Relaxed structures: YCrO3

A uniaxial stress strained YCrO3 along [100]. Positive strain is tensile. Indices refer to the conventional cell of the ordered crystal (Pnma). The atoms and the rest of the lattice relaxed, so that the only stress is the imposed one.

YCrO3 (Pnma), -0.8% uniaxial strain along [100], spin-polarized, not the ground state, relaxed in r2SCAN (VASP):
{"group": "Pnma", "cell": {"a": 5.503, "b": 7.566, "c": 5.265}, "sites": [["Cr", "4a", 0, 0, 0], ["O", "4c", 0.0363, 0.75, 0.108], ["O", "8d", 0.1977, 0.5555, 0.6937], ["Y", "4c", 0.0666, 0.25, 0.4823]]}

YCrO3 (Pnma), -0.8% uniaxial strain along [100], spin-polarized, not the ground state, relaxed in PBEsol (VASP):
{"group": "Pnma", "cell": {"a": 5.479, "b": 7.501, "c": 5.216}, "sites": [["Cr", "4a", 0, 0, 0], ["O", "4c", 0.0353, 0.75, 0.1081], ["O", "8d", 0.1976, 0.5553, 0.693], ["Y", "4c", 0.0688, 0.25, 0.481]]}

YCrO3 (Pnma), +0.8% uniaxial strain along [100], spin-polarized, not the ground state, relaxed in r2SCAN (VASP):
{"group": "Pnma", "cell": {"a": 5.592, "b": 7.539, "c": 5.228}, "sites": [["Cr", "4a", 0, 0, 0], ["O", "4c", 0.0382, 0.75, 0.1088], ["O", "8d", 0.1971, 0.5553, 0.6913], ["Y", "4c", 0.0704, 0.25, 0.4808]]}

YCrO3 (Pnma), +0.8% uniaxial strain along [100], spin-polarized, not the ground state, relaxed in PBEsol (VASP):
{"group": "Pnma", "cell": {"a": 5.568, "b": 7.475, "c": 5.175}, "sites": [["Cr", "4a", 0, 0, 0], ["O", "4c", 0.0374, 0.75, 0.1088], ["O", "8d", 0.197, 0.5551, 0.6904], ["Y", "4c", 0.0726, 0.25, 0.4794]]}

YCrO3 (Pnma), +1.6% uniaxial strain along [100], spin-polarized, not the ground state, relaxed in r2SCAN (VASP):
{"group": "Pnma", "cell": {"a": 5.637, "b": 7.525, "c": 5.21}, "sites": [["Cr", "4a", 0, 0, 0], ["O", "4c", 0.0391, 0.75, 0.1091], ["O", "8d", 0.1967, 0.5552, 0.6902], ["Y", "4c", 0.0722, 0.25, 0.4802]]}

YCrO3 (Pnma), +1.6% uniaxial strain along [100], spin-polarized, not the ground state, relaxed in PBEsol (VASP):
{"group": "Pnma", "cell": {"a": 5.612, "b": 7.462, "c": 5.156}, "sites": [["Cr", "4a", 0, 0, 0], ["O", "4c", 0.0383, 0.75, 0.1091], ["O", "8d", 0.1966, 0.5549, 0.6891], ["Y", "4c", 0.0744, 0.25, 0.4786]]}

YCrO3 (Pnma), +1.6% uniaxial strain along [100], other dimensions held, spin-polarized, not the ground state, relaxed in r2SCAN (VASP):
{"group": "Pnma", "cell": {"a": 5.637, "b": 7.552, "c": 5.246}, "sites": [["Cr", "4a", 0, 0, 0], ["O", "4c", 0.0395, 0.75, 0.1094], ["O", "8d", 0.197, 0.5555, 0.6913], ["Y", "4c", 0.0711, 0.25, 0.4809]]}

YCrO3 (Pnma), +1.6% uniaxial strain along [100], other dimensions held, spin-polarized, not the ground state, relaxed in PBEsol (VASP):
{"group": "Pnma", "cell": {"a": 5.612, "b": 7.489, "c": 5.195}, "sites": [["Cr", "4a", 0, 0, 0], ["O", "4c", 0.0387, 0.75, 0.1096], ["O", "8d", 0.197, 0.5553, 0.6905], ["Y", "4c", 0.0732, 0.25, 0.4794]]}
